Crystal record: V2Ni12P7 (P-6)

The starting structure is that of Zr2Ni12P7 (P-6), with Zr replaced by V.

Method
VASP relaxed the atoms and the lattice in PBE, with PBE PAW potentials (P, V_pv, Ni_pv), a 520 eV cutoff, Gaussian smearing of 0.1 eV and 4×4×8 k-points along the computed cell's own vectors. The spins are collinear and spin–orbit coupling is left out, so no moment has an orbital part. An atom's moment is the part within a sphere round it, so the atoms' moments needn't add up to the cell's.

Computing times, on virtual CPUs of a shared Intel Xeon server
Method | k-points | Work | Runs | Total CPU time
PBE (VASP) | 4×4×8 | 1 cell of 21 atoms, relaxed | 5 | 5.8 h
A total includes any relaxation, mostly from another method's geometry, and further runs for band edges, spin states, other properties or references, whose cells and meshes can differ.

The PBE formation energy is against the pure elements, each relaxed by the same method, and has no fitted corrections. In a test on known compounds, such values lay typically 0.05 eV per atom from measured enthalpies, and over 0.18 in one case of ten. It doesn't show whether the crystal is stable against other compounds.

Structure
The crystal is hexagonal, P-6 (No. 174), with a = 8.993 Å, c = 3.402 Å. These and the sites are of the conventional cell, and the computed one has 21 atoms.

Element | Site | Position | Spin moment in PBE (μB)
P | 1c | 1/3, 2/3, 0 | 0.00
P | 3j | 0.0389, 0.2351, 0 | 0.00
P | 3k | 0.6200, 0.0936, 1/2 | 0.00
V | 1e | 2/3, 1/3, 0 | 0.00
V | 1b | 0, 0, 1/2 | 0.00
Ni | 3j | 0.2804, 0.2419, 0 | 0.00
Ni | 3k | 0.2514, 0.4472, 1/2 | 0.00
Ni | 3j | 0.0576, 0.4970, 0 | 0.00
Ni | 3k | 0.3744, 0.1020, 1/2 | 0.00

Results
Net spin moment of the 21-atom cell: PBE gives 0.00 μB
Formation energy: PBE gives −0.553 eV/atom
Volume: PBE gives 11.34 Å³ per atom

In PBE the state given has no atom with a moment of 0.1 μB or more, and no gap or one of under 0.1 eV. Its spins started with sizes of 2.5 μB on V and 1.5 μB on Ni. The crystal was first relaxed from a start with parallel spins, and two other patterns of signs were then tried at that geometry. Both ended with much the same moments as the first. An order that wasn't tried may lie lower. The relaxation kept the symmetry of the atoms and their starting spins. Any distortions of under 0.02 Å were then averaged out.